La2ScIn3Te6 (Cm)

La2ScIn3Te6 was modelled from ScInTe2 (R3m) by replacing 66.7% of the Sc by La in an ordered pattern.

r2SCAN: meta-GGA DFT (our DFT code), gave the structure
HSE06: hybrid DFT (our DFT code), relaxed for itself
PBEsol: plane-wave DFT (our DFT code), relaxed for itself

Computing times, on virtual CPUs of a shared AMD EPYC server
Method | k-points | One run
r2SCAN (our DFT code) | 5×5×4 | 2.4 min on 2 CPUs
PBEsol (our DFT code) | 5×5×4 | 2.4 min on 1 CPU
TM (VASP) | 5×5×4 | not given
HSE06 (our DFT code) | 5×5×4 | 1.7 min on 8 CPUs
One run is the wall time to compute the 12-atom cell from scratch, at fixed geometry with those k-points, plus any analysis of its bands, orbitals and charges, which differs between methods.

Spin-orbit coupling is left out of the properties listed below, though the crystal holds Te.

data_La2ScIn3Te6
_symmetry_space_group_name_H-M 'Cm'
_symmetry_Int_Tables_number 8
_cell_length_a 7.808
_cell_length_b 13.497
_cell_length_c 8.603
_cell_angle_alpha 90
_cell_angle_beta 107.73
_cell_angle_gamma 90
loop_
_atom_site_label
_atom_site_fract_x
_atom_site_fract_y
_atom_site_fract_z
La1 0.3351 0.3333 0.0063
Sc1 0.3309 0 0.9916
In1 0.0044 0.1702 0.5234
In2 0.502 0 0.4915
Te1 0.711 0 0.2116
Te2 0.2508 0.152 0.2121
Te3 0.4159 0.1577 0.7799
Te4 0.9499 0 0.7801

At 0 K, r2SCAN finds no imaginary vibration at the zone centre. Its r2SCAN energy of mixing from ScInTe2 and LaInTe2 in the R3m structure is +13 meV/atom.

Property | Method and value
Band gap (eV) | r2SCAN gives 0.50, HSE06 gives 0.67, PBEsol gives 0.00
Formation energy (eV/atom) | r2SCAN gives −1.128, HSE06 gives −1.124, PBEsol gives −0.908
Volume per atom (Å³) | r2SCAN gives 35.98, HSE06 gives 35.90, PBEsol gives 33.57
Bulk modulus (GPa) | PBEsol gives 31
Harmonic-mean hole mass (m_e) | r2SCAN gives 0.25, HSE06 gives 0.22
Shear modulus (GPa) | PBEsol gives 14

In r2SCAN the valence edge is mainly Te p and In s; the conduction edge is mainly La d and Sc d.